Relaxed structures: In3Ga2AlAs6

In In3Ga2AlAs6, one As atom in 18 (site 1 of 3) was replaced by Si, P or S. All runs used one cell of 36 atoms, in which the atoms and the lattice relaxed.

In3Ga2AlAs6 (P1), relaxed in r2SCAN:
36
Lattice="-3.9468 -2.9377 -7.8742 2.6557 5.872 -7.8966 6.6058 -8.8122 -0.0257" pbc="T T T"
As 4.76 -4.408 -13.878
Ga 0.025 2.934 -13.143
As 1.9 -1.473 -12.445
In 3.986 -2.944 -11.847
As -0.534 1.466 -11.224
Ga 1.341 -5.876 -10.527
Ga 1.34 -0.002 -10.526
As 3.212 -4.408 -9.816
As 3.211 1.466 -9.815
In 5.302 -5.874 -9.222
In -1.303 -2.936 -9.198
In 5.301 0 -9.221
As 0.788 -7.344 -8.603
As 7.392 -4.409 -8.627
As 0.787 -1.47 -8.602
Al 2.658 -8.812 -7.899
Al 2.657 -2.938 -7.898
Al 2.656 2.936 -7.897
As 4.528 -7.345 -7.195
As -2.076 -4.407 -7.17
As 4.527 -1.471 -7.193
In 0.014 -5.872 -6.576
In 6.617 -2.937 -6.599
In 0.013 0.002 -6.575
As 2.103 -4.406 -5.98
As 2.102 1.468 -5.979
Ga 3.975 -5.876 -5.271
Ga 3.973 -0.002 -5.27
As 5.848 -4.409 -4.572
As -0.756 -1.471 -4.547
In 1.329 -2.942 -3.949
In 1.328 2.932 -3.948
As 3.415 -7.344 -3.352
As 3.414 -1.471 -3.351
Ga 5.289 -8.813 -2.654
As 7.16 -7.344 -1.943

In3Ga2AlAs6 (P1), relaxed in PBEsol:
36
Lattice="-3.9389 -2.932 -7.8573 2.6405 5.8602 -7.8746 6.5846 -8.7961 -0.0212" pbc="T T T"
As 4.733 -4.403 -13.837
Ga 0.016 2.929 -13.109
As 1.887 -1.471 -12.413
In 3.964 -2.939 -11.814
As -0.541 1.462 -11.196
Ga 1.33 -5.865 -10.501
Ga 1.328 -0.002 -10.5
As 3.196 -4.402 -9.792
As 3.195 1.461 -9.79
In 5.278 -5.864 -9.195
In -1.305 -2.931 -9.175
In 5.276 -0.002 -9.194
As 0.777 -7.329 -8.583
As 7.358 -4.399 -8.602
As 0.775 -1.466 -8.582
Al 2.644 -8.795 -7.878
Al 2.643 -2.932 -7.877
Al 2.641 2.931 -7.875
As 4.512 -7.33 -7.171
As -2.071 -4.397 -7.152
As 4.51 -1.467 -7.17
In 0.009 -5.862 -6.56
In 6.591 -2.933 -6.578
In 0.008 0.001 -6.558
As 2.091 -4.401 -5.961
As 2.089 1.462 -5.96
Ga 3.958 -5.864 -5.254
Ga 3.957 -0.002 -5.253
As 5.827 -4.401 -4.557
As -0.756 -1.468 -4.537
In 1.322 -2.937 -3.938
In 1.32 2.926 -3.937
As 3.401 -7.331 -3.341
As 3.399 -1.469 -3.34
Ga 5.27 -8.796 -2.645
As 7.137 -7.333 -1.936

In3Ga2AlAs6 (started in P1), relaxed in HSE06:
{"group": "C2", "cell": {"a": 13.218, "b": 5.881, "c": 8.344, "beta": 108.76}, "sites": [["Al", "2b", 0, 0.5, 0.5], ["As", "4c", 0.0065, 0.2504, 0.7431], ["As", "4c", 0.1599, 0.7497, 0.5897], ["As", "4c", 0.173, 0.7499, 0.0771], ["Ga", "4c", 0.1667, 0.9999, 0.8335], ["In", "2a", 0, 0.4994, 0], ["In", "4c", 0.1667, 0.0003, 0.3335]]}

Si substituting for As (site 1 of 3) in In3Ga2AlAs6 (P1), 1 in 18, relaxed in r2SCAN:
36
Lattice="-3.9471 -2.9405 -7.8793 2.6651 5.837 -7.8912 6.6177 -8.7817 -0.0459" pbc="T T T"
As 4.769 -4.426 -13.894
Ga 0.084 2.942 -13.15
As 1.917 -1.488 -12.456
In 4.016 -2.951 -11.867
As -0.532 1.44 -11.239
Ga 1.36 -5.87 -10.539
Ga 1.348 -0.012 -10.543
As 3.24 -4.414 -9.83
As 3.22 1.45 -9.832
In 5.338 -5.881 -9.244
In -1.296 -2.94 -9.212
In 5.313 -0.008 -9.232
As 0.794 -7.328 -8.615
As 7.405 -4.395 -8.632
As 0.794 -1.47 -8.609
Al 2.672 -8.788 -7.912
Al 2.665 -2.945 -7.914
Al 2.657 2.908 -7.909
As 4.56 -7.341 -7.202
As -2.088 -4.406 -7.178
As 4.529 -1.473 -7.198
In 0.021 -5.844 -6.592
In 6.623 -2.937 -6.608
In 0.016 -0.071 -6.527
As 2.119 -4.399 -5.979
As 2.099 1.444 -5.981
Ga 3.988 -5.874 -5.285
Ga 3.982 -0.007 -5.268
As 5.86 -4.406 -4.575
Si -0.774 -1.48 -4.534
In 1.291 -2.887 -3.995
In 1.332 2.898 -3.941
As 3.428 -7.32 -3.352
As 3.423 -1.485 -3.353
Ga 5.324 -8.824 -2.728
As 7.162 -7.326 -1.945

Si substituting for As (site 1 of 3) in In3Ga2AlAs6 (P1), 1 in 18, relaxed in PBEsol:
36
Lattice="-3.9373 -2.9347 -7.863 2.6519 5.8211 -7.8699 6.5962 -8.7611 -0.0444" pbc="T T T"
As 4.746 -4.423 -13.857
Ga 0.078 2.932 -13.119
As 1.907 -1.487 -12.427
In 3.998 -2.946 -11.838
As -0.537 1.437 -11.214
Ga 1.352 -5.857 -10.515
Ga 1.338 -0.014 -10.521
As 3.227 -4.407 -9.809
As 3.207 1.442 -9.812
In 5.318 -5.87 -9.221
In -1.295 -2.935 -9.191
In 5.29 -0.011 -9.206
As 0.784 -7.31 -8.596
As 7.374 -4.381 -8.611
As 0.784 -1.463 -8.59
Al 2.661 -8.768 -7.893
Al 2.65 -2.94 -7.895
Al 2.643 2.899 -7.89
As 4.549 -7.323 -7.183
As -2.082 -4.395 -7.162
As 4.511 -1.469 -7.177
In 0.019 -5.831 -6.579
In 6.596 -2.932 -6.588
In 0.013 -0.074 -6.51
As 2.108 -4.391 -5.96
As 2.086 1.438 -5.963
Ga 3.973 -5.863 -5.271
Ga 3.966 -0.007 -5.252
As 5.839 -4.397 -4.561
Si -0.771 -1.478 -4.525
In 1.285 -2.881 -3.985
In 1.325 2.89 -3.929
As 3.416 -7.305 -3.341
As 3.407 -1.482 -3.343
Ga 5.305 -8.805 -2.722
As 7.137 -7.313 -1.94

Si substituting for As (site 1 of 3) in In3Ga2AlAs6 (P1), 1 in 18, relaxed in HSE06:
36
Lattice="-3.9388 -2.9528 -7.8695 2.6959 5.8606 -7.8993 6.6143 -8.7981 -0.0586" pbc="T T T"
As 4.798 -4.432 -13.903
Ga 0.117 2.942 -13.137
As 1.953 -1.483 -12.463
In 4.044 -2.956 -11.875
As -0.516 1.439 -11.233
Ga 1.377 -5.887 -10.538
Ga 1.376 -0.009 -10.541
As 3.266 -4.422 -9.839
As 3.248 1.478 -9.85
In 5.361 -5.898 -9.246
In -1.284 -2.946 -9.201
In 5.34 0.008 -9.246
As 0.802 -7.348 -8.612
As 7.423 -4.397 -8.647
As 0.813 -1.476 -8.61
Al 2.681 -8.818 -7.911
Al 2.687 -2.951 -7.923
Al 2.688 2.931 -7.915
As 4.572 -7.364 -7.207
As -2.077 -4.416 -7.176
As 4.55 -1.463 -7.217
In 0.026 -5.863 -6.59
In 6.641 -2.934 -6.624
In 0.052 -0.069 -6.527
As 2.125 -4.407 -5.99
As 2.119 1.463 -5.993
Ga 3.997 -5.888 -5.29
Ga 4.002 0.004 -5.28
As 5.872 -4.405 -4.595
Si -0.773 -1.479 -4.535
In 1.315 -2.889 -4.007
In 1.342 2.909 -3.944
As 3.42 -7.334 -3.356
As 3.431 -1.47 -3.36
Ga 5.322 -8.839 -2.729
As 7.166 -7.332 -1.965

P substituting for As (site 1 of 3) in In3Ga2AlAs6 (P1), 1 in 18, relaxed in r2SCAN:
36
Lattice="-3.9381 -2.9287 -7.8575 2.65 5.8618 -7.8827 6.5938 -8.7947 -0.0233" pbc="T T T"
As 4.77 -4.396 -13.845
Ga 0.076 2.973 -13.096
As 1.894 -1.462 -12.408
In 3.976 -2.937 -11.823
In -2.603 0.006 -11.802
As -0.52 1.48 -11.204
Ga 1.332 -5.863 -10.513
Ga 1.336 0.008 -10.487
As 3.203 -4.401 -9.794
As 3.21 1.476 -9.798
In 5.293 -5.866 -9.194
In -1.299 -2.93 -9.177
In 5.296 -0.002 -9.214
As 0.789 -7.327 -8.587
As 7.386 -4.399 -8.629
As 0.78 -1.462 -8.565
Al 2.651 -8.801 -7.891
Al 2.652 -2.929 -7.879
Al 2.65 2.933 -7.873
As 4.517 -7.339 -7.171
As 4.525 -1.464 -7.181
As -2.07 -4.383 -7.137
In 0.012 -5.86 -6.559
In 6.62 -2.928 -6.598
In -0.01 -0.026 -6.513
As 2.088 -4.385 -5.959
As 2.086 1.454 -5.966
Ga 3.959 -5.859 -5.259
Ga 3.965 0.001 -5.258
As 5.84 -4.398 -4.573
P -0.756 -1.466 -4.537
In 1.277 -2.903 -3.952
As 3.42 -7.343 -3.352
As 3.391 -1.47 -3.35
Ga 5.296 -8.832 -2.701
As 7.144 -7.341 -1.956

P substituting for As (site 1 of 3) in In3Ga2AlAs6 (P1), 1 in 18, relaxed in PBEsol:
36
Lattice="-3.93 -2.9229 -7.8401 2.6339 5.8497 -7.8598 6.5713 -8.7782 -0.0185" pbc="T T T"
As 4.742 -4.39 -13.803
Ga 0.068 2.97 -13.059
As 1.879 -1.459 -12.374
In 3.953 -2.931 -11.789
In -2.603 0.007 -11.774
As -0.528 1.478 -11.175
Ga 1.319 -5.852 -10.488
Ga 1.323 0.009 -10.458
As 3.186 -4.395 -9.768
As 3.193 1.471 -9.772
In 5.268 -5.857 -9.165
In -1.301 -2.926 -9.153
In 5.271 -0.004 -9.186
As 0.777 -7.311 -8.566
As 7.351 -4.389 -8.604
As 0.767 -1.457 -8.542
Al 2.636 -8.785 -7.869
Al 2.637 -2.924 -7.857
Al 2.633 2.927 -7.85
As 4.507 -1.46 -7.157
As 4.498 -7.324 -7.147
As -2.066 -4.372 -7.117
In 6.593 -2.924 -6.577
In 0.007 -5.849 -6.543
In -0.017 -0.028 -6.495
As 2.075 -4.378 -5.939
As 2.072 1.447 -5.946
Ga 3.941 -5.847 -5.241
Ga 3.948 0.001 -5.239
As 5.818 -4.391 -4.558
P -0.754 -1.463 -4.526
In 1.268 -2.896 -3.941
As 3.406 -7.33 -3.34
As 3.375 -1.468 -3.338
Ga 5.277 -8.817 -2.694
As 7.119 -7.33 -1.949

P substituting for As (site 1 of 3) in In3Ga2AlAs6 (P1), 1 in 18, relaxed in HSE06:
36
Lattice="-3.9435 -2.9317 -7.8707 2.6505 5.8711 -7.8957 6.5964 -8.8046 -0.0198" pbc="T T T"
As 4.763 -4.396 -13.865
Ga 0.073 2.979 -13.118
As 1.896 -1.46 -12.431
In 3.975 -2.936 -11.84
In -2.608 0.009 -11.822
As -0.528 1.485 -11.22
Ga 1.329 -5.869 -10.527
Ga 1.334 0.009 -10.502
As 3.207 -4.402 -9.81
As 3.214 1.482 -9.815
In 5.293 -5.872 -9.205
In -1.303 -2.933 -9.19
In 5.297 0 -9.226
As 0.782 -7.336 -8.597
As 7.384 -4.403 -8.637
As 0.774 -1.464 -8.574
Al 2.649 -8.811 -7.901
Al 2.651 -2.932 -7.891
Al 2.65 2.938 -7.886
As 4.52 -7.348 -7.184
As -2.071 -4.389 -7.151
As 4.529 -1.465 -7.195
In 0.009 -5.867 -6.569
In 6.623 -2.93 -6.607
In -0.012 -0.026 -6.524
As 2.082 -4.387 -5.966
As 2.081 1.459 -5.974
Ga 3.958 -5.865 -5.266
Ga 3.966 0.002 -5.266
As 5.846 -4.4 -4.581
P -0.753 -1.466 -4.547
In 1.276 -2.905 -3.957
As 3.415 -7.35 -3.352
As 3.387 -1.47 -3.352
Ga 5.298 -8.843 -2.701
As 7.152 -7.347 -1.957

S substituting for As (site 1 of 3) in In3Ga2AlAs6 (P1), 1 in 18, relaxed in r2SCAN:
36
Lattice="-3.9365 -2.9393 -7.8988 2.6515 5.883 -7.9255 6.6139 -8.8417 -0.0291" pbc="T T T"
As 4.793 -4.409 -13.927
Ga 0.01 2.919 -13.201
As 1.914 -1.485 -12.478
In 4.005 -8.812 -11.902
In 3.989 -2.97 -11.88
As -0.511 1.49 -11.25
Ga 1.338 -5.895 -10.565
Ga 1.339 -0.014 -10.555
As 3.2 1.483 -9.855
As 3.215 -4.425 -9.841
In 5.304 -0.008 -9.271
In 5.299 -5.906 -9.239
In -1.299 -2.948 -9.225
As 7.407 -4.441 -8.673
As 0.807 -7.371 -8.638
As 0.794 -1.49 -8.615
Al 2.668 -8.846 -7.941
Al 2.674 -2.948 -7.924
Al 2.649 2.934 -7.915
As 4.527 -7.378 -7.196
As -2.05 -4.426 -7.193
As 4.541 -1.474 -7.231
In 0.025 -5.918 -6.597
In 6.636 -2.949 -6.643
In 0.015 0.008 -6.609
As 2.092 -4.41 -6.011
As 2.104 1.466 -5.983
Ga 3.98 -5.875 -5.282
Ga 3.983 -0.011 -5.298
As 5.858 -4.404 -4.601
S -0.752 -1.469 -4.561
In 1.34 -2.961 -3.963
As 3.426 -7.37 -3.383
As 3.401 -1.46 -3.371
Ga 5.295 -8.816 -2.64
As 7.19 -7.357 -1.973

S substituting for As (site 1 of 3) in In3Ga2AlAs6 (P1), 1 in 18, relaxed in PBEsol:
36
Lattice="-3.9262 -2.9311 -7.8804 2.6355 5.8709 -7.9041 6.5934 -8.8257 -0.0243" pbc="T T T"
As 4.771 -4.4 -13.884
Ga 0.008 2.922 -13.16
As 1.901 -1.48 -12.442
In 3.989 -8.79 -11.871
In 3.967 -2.964 -11.846
As -0.515 1.491 -11.217
Ga 1.327 -5.882 -10.542
Ga 1.326 -0.013 -10.523
As 3.199 -4.42 -9.816
As 3.184 1.477 -9.827
In 5.275 -5.896 -9.208
In -1.3 -2.942 -9.2
In 5.281 -0.01 -9.247
As 7.375 -4.433 -8.651
As 0.799 -7.352 -8.619
As 0.784 -1.485 -8.59
Al 2.655 -8.83 -7.922
Al 2.663 -2.942 -7.901
Al 2.634 2.927 -7.89
As 4.507 -7.362 -7.171
As -2.042 -4.412 -7.169
As 4.528 -1.468 -7.209
In 0.022 -5.907 -6.58
In 6.615 -2.943 -6.626
In 0.007 0.006 -6.587
As 2.081 -4.403 -5.991
As 2.092 1.459 -5.962
Ga 3.964 -5.861 -5.264
Ga 3.967 -0.012 -5.281
As 5.838 -4.395 -4.59
S -0.751 -1.466 -4.548
In 1.329 -2.953 -3.952
As 3.413 -7.357 -3.373
As 3.386 -1.457 -3.36
Ga 5.279 -8.805 -2.64
As 7.168 -7.347 -1.971

S substituting for As (site 1 of 3) in In3Ga2AlAs6 (P1), 1 in 18, relaxed in HSE06:
36
Lattice="-3.96 -2.9738 -7.92 2.6556 5.8791 -7.9138 6.5993 -8.8408 -0.0412" pbc="T T T"
As 4.753 -4.44 -13.941
Ga 0.006 2.891 -13.214
As 1.886 -1.518 -12.494
In 3.975 -8.843 -11.928
In 3.972 -2.99 -11.892
As -0.533 1.462 -11.254
Ga 1.318 -5.927 -10.587
Ga 1.326 -0.04 -10.565
As 3.197 -4.45 -9.855
As 3.188 1.463 -9.86
In 5.283 -5.926 -9.253
In 5.297 -0.016 -9.273
In -1.319 -2.979 -9.243
As 0.768 -7.404 -8.659
As 7.383 -4.456 -8.675
As 0.768 -1.516 -8.62
Al 2.643 -8.869 -7.963
Al 2.66 -2.967 -7.936
Al 2.649 2.92 -7.917
As 4.505 -7.401 -7.213
As -2.08 -4.465 -7.222
As 4.529 -1.487 -7.239
In 0.002 -5.942 -6.62
In 6.63 -2.952 -6.648
In 0.01 -0.009 -6.614
As 2.064 -4.427 -6.021
As 2.089 1.457 -5.979
Ga 3.965 -5.888 -5.297
Ga 3.979 -0.018 -5.302
As 5.844 -4.408 -4.608
S -0.765 -1.482 -4.57
In 1.33 -2.966 -3.974
As 3.4 -7.384 -3.393
As 3.39 -1.466 -3.369
Ga 5.29 -8.824 -2.659
As 7.18 -7.351 -1.976
